Relaxed structures: Mg3Ga2SnO8

In Mg3Ga2SnO8, one Mg atom in 6 (site 1 of 3) was replaced by Al or Cu. All runs used one cell of 28 atoms, in which the atoms and the lattice relaxed.

Mg3Ga2SnO8 (Cm), relaxed in r2SCAN:
{"group": "Cm", "cell": {"a": 16.949, "b": 3.275, "c": 5.658, "beta": 96.59}, "sites": [["Ga", "2a", 0.3179, 0.5, 0.6074], ["Ga", "2a", 0.3223, 0, 0.1085], ["Mg", "2a", 0.1699, 0.5, 0.8902], ["Mg", "2a", 0.1764, 0, 0.3908], ["Mg", "2a", 0.4945, 0.5, 0.9971], ["O", "2a", 0.0526, 0.5, 0.8394], ["O", "2a", 0.0578, 0, 0.3627], ["O", "2a", 0.2021, 0.5, 0.5697], ["O", "2a", 0.2041, 0, 0.0642], ["O", "2a", 0.3136, 0, 0.4406], ["O", "2a", 0.3205, 0.5, 0.9399], ["O", "2a", 0.4338, 0.5, 0.63], ["O", "2a", 0.4372, 0, 0.1605], ["Sn", "2a", 0.4973, 0, 0.4991]]}

Mg3Ga2SnO8 (Cm), relaxed in r2SCAN+D3(BJ):
{"group": "Cm", "cell": {"a": 16.89, "b": 3.266, "c": 5.641, "beta": 96.59}, "sites": [["Ga", "2a", 0.3178, 0.5, 0.6074], ["Ga", "2a", 0.3223, 0, 0.1084], ["Mg", "2a", 0.1699, 0.5, 0.8904], ["Mg", "2a", 0.1764, 0, 0.3906], ["Mg", "2a", 0.4946, 0.5, 0.9972], ["O", "2a", 0.0527, 0.5, 0.8401], ["O", "2a", 0.0579, 0, 0.362], ["O", "2a", 0.2018, 0.5, 0.5696], ["O", "2a", 0.2039, 0, 0.0641], ["O", "2a", 0.3136, 0, 0.4406], ["O", "2a", 0.3204, 0.5, 0.9399], ["O", "2a", 0.4339, 0.5, 0.6304], ["O", "2a", 0.4372, 0, 0.1601], ["Sn", "2a", 0.4974, 0, 0.4991]]}

Al substituting for Mg (site 1 of 3) in Mg3Ga2SnO8 (Cm), 1 in 6, relaxed in r2SCAN:
28
Lattice="-0.6259 3.2714 5.6033 0.6267 3.2733 -5.6044 -8.5268 -1.6372 0" pbc="T T T"
O -7.033 1.613 -3.564
Ga -5.094 1.633 -3.421
O -3.005 1.636 -3.323
Sn -8.199 -0.002 -2.794
O -5.001 3.238 -2.425
Mg -2.769 3.279 -2.187
O -0.785 3.26 -2.029
O -7.372 0.016 -0.875
O -7.407 3.256 -0.866
Ga -5.497 -0.006 -0.602
Ga -5.527 3.275 -0.608
O -3.312 -0.137 -0.272
O -3.309 3.409 -0.277
Mg -8.498 -1.617 -0.004
Mg -8.511 1.618 -0.01
O -5.324 1.638 0.307
O -5.483 4.904 0.323
Mg -2.998 1.639 0.616
Al -2.922 4.905 0.622
O -1.033 1.642 0.863
O -1.133 4.903 0.866
O -7.608 1.657 2.046
Ga -5.652 1.639 2.203
O -3.708 1.634 2.423
Sn -0.315 1.636 2.791
O -5.603 3.307 3.184
Mg -3.392 3.264 3.417
O -1.403 3.285 3.583

Al substituting for Mg (site 1 of 3) in Mg3Ga2SnO8 (Cm), 1 in 6, relaxed in PBEsol:
28
Lattice="-0.6324 3.2855 5.6219 0.6328 3.2874 -5.623 -8.5135 -1.6437 0.0111" pbc="T T T"
O -7.019 1.619 -3.575
Ga -5.083 1.64 -3.424
O -2.998 1.644 -3.32
Sn -8.186 -0.002 -2.793
O -4.988 3.253 -2.43
Mg -2.763 3.294 -2.19
O -0.779 3.275 -2.028
O -7.358 0.013 -0.865
O -7.391 3.274 -0.853
Ga -5.479 -0.005 -0.598
Ga -5.506 3.289 -0.603
O -3.317 -0.133 -0.272
O -3.318 3.418 -0.278
Mg -8.484 -1.625 0.008
Mg -8.494 1.627 0.003
O -5.31 1.645 0.316
O -5.453 4.927 0.336
Mg -2.998 1.646 0.624
Al -2.941 4.926 0.627
O -1.03 1.65 0.862
O -1.14 4.923 0.864
O -7.6 1.666 2.055
Ga -5.649 1.647 2.215
O -3.705 1.641 2.438
Sn -0.317 1.643 2.801
O -5.595 3.321 3.198
Mg -3.392 3.278 3.433
O -1.404 3.298 3.602

Al substituting for Mg (site 1 of 3) in Mg3Ga2SnO8 (Cm), 1 in 6, relaxed in r2SCAN+D3(BJ):
28
Lattice="-0.6247 3.2637 5.5865 0.6255 3.266 -5.5878 -8.4927 -1.6335 0.002" pbc="T T T"
O -7.006 1.61 -3.554
Ga -5.073 1.629 -3.409
O -2.989 1.633 -3.309
Sn -8.167 -0.002 -2.783
O -4.979 3.231 -2.418
Mg -2.758 3.271 -2.179
O -0.784 3.252 -2.019
O -7.341 0.016 -0.868
O -7.377 3.249 -0.86
Ga -5.469 -0.006 -0.598
Ga -5.5 3.267 -0.604
O -3.303 -0.136 -0.272
O -3.3 3.399 -0.277
Mg -8.463 -1.614 -0.001
Mg -8.476 1.615 -0.007
O -5.299 1.635 0.308
O -5.459 4.893 0.325
Mg -2.988 1.635 0.612
Al -2.913 4.894 0.62
O -1.031 1.638 0.856
O -1.129 4.892 0.859
O -7.579 1.652 2.038
Ga -5.63 1.635 2.196
O -3.689 1.63 2.418
Sn -0.318 1.632 2.783
O -5.582 3.299 3.174
Mg -3.379 3.257 3.408
O -1.4 3.277 3.576

Cu substituting for Mg (site 1 of 3) in Mg3Ga2SnO8 (Cm), 1 in 6, spin-polarized, relaxed in r2SCAN:
28
Lattice="-0.648 3.2922 5.6265 0.6463 3.2885 -5.6246 -8.4142 -1.643 0.0432" pbc="T T T"
O -6.896 1.621 -3.542
Ga -4.946 1.643 -3.38
O -3.025 1.654 -3.115
Sn -8.018 3.295 -2.763
O -5.054 3.295 -2.47
Mg -2.685 3.307 -2.173
O -0.705 3.298 -2.027
O -7.245 -0.025 -0.862
O -7.256 3.317 -0.837
Ga -5.334 0.008 -0.586
Ga -5.337 3.283 -0.582
O -3.385 0.055 -0.361
O -3.392 3.238 -0.369
Mg -8.373 4.943 0.048
Mg -8.327 1.638 0.056
O -5.465 1.645 0.364
O -5.299 4.936 0.379
Cu -2.994 4.937 0.644
Mg -2.918 1.648 0.65
O -0.974 1.646 0.911
O -1.076 4.937 0.901
O -7.564 1.673 2.099
Ga -5.608 1.65 2.23
O -3.681 1.64 2.445
Sn -8.712 3.29 2.862
O -5.648 3.287 3.164
Mg -3.356 3.278 3.447
O -1.378 3.282 3.587

Cu substituting for Mg (site 1 of 3) in Mg3Ga2SnO8 (Cm), 1 in 6, spin-polarized, relaxed in PBEsol:
28
Lattice="-0.6554 3.3092 5.6458 0.653 3.304 -5.643 -8.398 -1.6502 0.0556" pbc="T T T"
Mg -7.713 1.659 -5.586
O -6.877 1.626 -3.556
Ga -4.929 1.651 -3.38
O -3.011 1.665 -3.112
Sn -7.991 3.313 -2.76
O -5.051 3.313 -2.472
Mg -2.675 3.326 -2.173
O -0.693 3.317 -2.026
O -7.233 -0.03 -0.85
O -7.244 3.339 -0.818
Ga -5.323 0.01 -0.583
Ga -5.325 3.298 -0.576
O -3.372 0.057 -0.354
O -3.381 3.253 -0.363
Mg -8.312 1.647 0.068
O -5.454 1.652 0.372
O -5.257 4.962 0.391
Cu -3.02 4.963 0.645
Mg -2.918 1.657 0.662
O -0.968 1.654 0.913
O -1.09 4.963 0.898
O -7.555 1.687 2.107
Ga -5.602 1.659 2.245
O -3.676 1.648 2.462
Sn -8.706 3.307 2.88
O -5.638 3.302 3.182
Mg -3.359 3.294 3.464
O -1.378 3.296 3.604

Cu substituting for Mg (site 1 of 3) in Mg3Ga2SnO8 (Cm), 1 in 6, spin-polarized, relaxed in r2SCAN+D3(BJ):
28
Lattice="-0.6465 3.2836 5.608 0.6447 3.2801 -5.6061 -8.3862 -1.6386 0.0441" pbc="T T T"
O -6.873 1.617 -3.532
Ga -4.928 1.639 -3.368
O -3.011 1.65 -3.103
Sn -7.992 3.287 -2.754
O -5.037 3.287 -2.46
Mg -2.675 3.298 -2.164
O -0.705 3.289 -2.019
O -7.223 -0.024 -0.855
O -7.234 3.308 -0.831
Ga -5.317 0.009 -0.582
Ga -5.321 3.275 -0.578
O -3.371 0.055 -0.357
O -3.377 3.23 -0.365
Mg -8.347 4.931 0.048
Mg -8.302 1.635 0.056
O -5.444 1.641 0.363
O -5.282 4.924 0.377
Mg -2.908 1.643 0.65
Cu -2.983 4.922 0.636
O -0.972 1.642 0.904
O -1.071 4.924 0.891
O -7.539 1.669 2.091
Ga -5.59 1.646 2.224
O -3.666 1.636 2.439
Sn -8.686 3.282 2.852
O -5.63 3.278 3.155
Mg -3.345 3.271 3.438
O -1.376 3.274 3.577
